Relaxed structures: Y3C

In Y3C, every C atom was replaced by B or Si. Each began in the structure of Y3C, and the atoms and the lattice relaxed within its symmetry.

Y3C (R-3m), relaxed in SG4 (VASP):
{"group": "R-3m", "cell": {"a": 3.546, "c": 27.187}, "sites": [["C", "3b", 0, 0, 0.5], ["Y", "3a", 0, 0, 0], ["Y", "6c", 0, 0, 0.216]]}

Y3B (R-3m), unstable to distortion according to a learned potential, relaxed in PBEsol (VASP):
{"group": "R-3m", "cell": {"a": 3.552, "c": 28.074}, "sites": [["B", "3b", 0, 0, 0.5], ["Y", "3a", 0, 0, 0], ["Y", "6c", 0, 0, 0.2223]]}

Y3B (R-3m), unstable to distortion according to a learned potential, relaxed in SG4 (VASP):
{"group": "R-3m", "cell": {"a": 3.567, "c": 28.134}, "sites": [["B", "3b", 0, 0, 0.5], ["Y", "3a", 0, 0, 0], ["Y", "6c", 0, 0, 0.2218]]}

Y3Si (R-3m), unstable to distortion according to a learned potential, relaxed in PBEsol (VASP):
{"group": "R-3m", "cell": {"a": 3.609, "c": 29.483}, "sites": [["Si", "3b", 0, 0, 0.5], ["Y", "3a", 0, 0, 0], ["Y", "6c", 0, 0, 0.2321]]}

Y3Si (R-3m), unstable to distortion according to a learned potential, relaxed in SG4 (VASP):
{"group": "R-3m", "cell": {"a": 3.619, "c": 29.593}, "sites": [["Si", "3b", 0, 0, 0.5], ["Y", "3a", 0, 0, 0], ["Y", "6c", 0, 0, 0.2315]]}

Y3B (R-3m), held on the lattice of Y3C, relaxed in r2SCAN (VASP):
{"group": "R-3m", "cell": {"a": 3.6, "c": 27.554}, "sites": [["B", "3b", 0, 0, 0.5], ["Y", "3a", 0, 0, 0], ["Y", "6c", 0, 0, 0.2219]]}

Y3B (R-3m), held on the lattice of Y3C, relaxed in PBEsol (VASP):
{"group": "R-3m", "cell": {"a": 3.541, "c": 27.108}, "sites": [["B", "3b", 0, 0, 0.5], ["Y", "3a", 0, 0, 0], ["Y", "6c", 0, 0, 0.2236]]}

Y3B (R-3m), held on the lattice of Y3C, relaxed in SG4 (VASP):
{"group": "R-3m", "cell": {"a": 3.546, "c": 27.187}, "sites": [["B", "3b", 0, 0, 0.5], ["Y", "3a", 0, 0, 0], ["Y", "6c", 0, 0, 0.2233]]}
